Relaxed structures: InGa6As2Sb5

In InGa6As2Sb5, every As atom was replaced by N or P. Each began in the structure of InGa6As2Sb5, and the atoms and the lattice relaxed within its symmetry.

InGa6As2Sb5 (R3m), relaxed in PBE+D3 (CP2K):
{"group": "R3m", "cell": {"a": 4.333, "c": 74.379}, "sites": [["As", "3a", 0, 0, 0.1052], ["As", "3a", 0, 0, 0.3955], ["Ga", "3a", 0, 0, 0.0044], ["Ga", "3a", 0, 0, 0.1387], ["Ga", "3a", 0, 0, 0.4289], ["Ga", "3a", 0, 0, 0.5687], ["Ga", "3a", 0, 0, 0.7194], ["Ga", "3a", 0, 0, 0.8537], ["In", "3a", 0, 0, 0.2858], ["Sb", "3a", 0, 0, 0.2478], ["Sb", "3a", 0, 0, 0.5327], ["Sb", "3a", 0, 0, 0.6832], ["Sb", "3a", 0, 0, 0.8177], ["Sb", "3a", 0, 0, 0.9684]]}

InGa6P2Sb5 (R3m), relaxed in PBE+D3 (CP2K):
{"group": "R3m", "cell": {"a": 4.284, "c": 73.731}, "sites": [["Ga", "3a", 0, 0, 0.0055], ["Ga", "3a", 0, 0, 0.1369], ["Ga", "3a", 0, 0, 0.4291], ["Ga", "3a", 0, 0, 0.568], ["Ga", "3a", 0, 0, 0.7212], ["Ga", "3a", 0, 0, 0.8523], ["In", "3a", 0, 0, 0.286], ["P", "3a", 0, 0, 0.1046], ["P", "3a", 0, 0, 0.3966], ["Sb", "3a", 0, 0, 0.2476], ["Sb", "3a", 0, 0, 0.5318], ["Sb", "3a", 0, 0, 0.6847], ["Sb", "3a", 0, 0, 0.8163], ["Sb", "3a", 0, 0, 0.9692]]}

InGa6P2Sb5 (R3m), held on the lattice of InGa6As2Sb5, relaxed in PBEsol (VASP):
{"group": "R3m", "cell": {"a": 4.279, "c": 73.435}, "sites": [["Ga", "3a", 0, 0, 0.1474], ["Ga", "3a", 0, 0, 0.279], ["Ga", "3a", 0, 0, 0.4318], ["Ga", "3a", 0, 0, 0.5709], ["Ga", "3a", 0, 0, 0.863], ["Ga", "3a", 0, 0, 0.9947], ["In", "3a", 0, 0, 0.714], ["P", "3a", 0, 0, 0.6034], ["P", "3a", 0, 0, 0.8953], ["Sb", "3a", 0, 0, 0.0309], ["Sb", "3a", 0, 0, 0.1836], ["Sb", "3a", 0, 0, 0.3155], ["Sb", "3a", 0, 0, 0.4681], ["Sb", "3a", 0, 0, 0.7524]]}

InGa6P2Sb5 (R3m), held on the lattice of InGa6As2Sb5, relaxed in PBE+D3 (CP2K):
{"group": "R3m", "cell": {"a": 4.336, "c": 74.285}, "sites": [["Ga", "3a", 0, 0, 0.0054], ["Ga", "3a", 0, 0, 0.137], ["Ga", "3a", 0, 0, 0.4289], ["Ga", "3a", 0, 0, 0.5681], ["Ga", "3a", 0, 0, 0.7212], ["Ga", "3a", 0, 0, 0.8526], ["In", "3a", 0, 0, 0.2861], ["P", "3a", 0, 0, 0.1047], ["P", "3a", 0, 0, 0.3966], ["Sb", "3a", 0, 0, 0.2476], ["Sb", "3a", 0, 0, 0.5319], ["Sb", "3a", 0, 0, 0.6846], ["Sb", "3a", 0, 0, 0.8164], ["Sb", "3a", 0, 0, 0.969]]}
